Relaxed structures: Mn2B2Si

In Mn2B2Si, every Si atom was replaced by Ge, Sn or Pb. Each began in the structure of Mn2B2Si, and the atoms and the lattice relaxed within its symmetry.

Mn2B2Si (Cmmm), relaxed in PBEsol (GPAW):
{"group": "Cmmm", "cell": {"a": 2.919, "b": 10.638, "c": 2.713}, "sites": [["B", "4j", 0, 0.2934, 0.5], ["Mn", "4i", 0, 0.1333, 0], ["Si", "2c", 0, 0.5, 0.5]]}
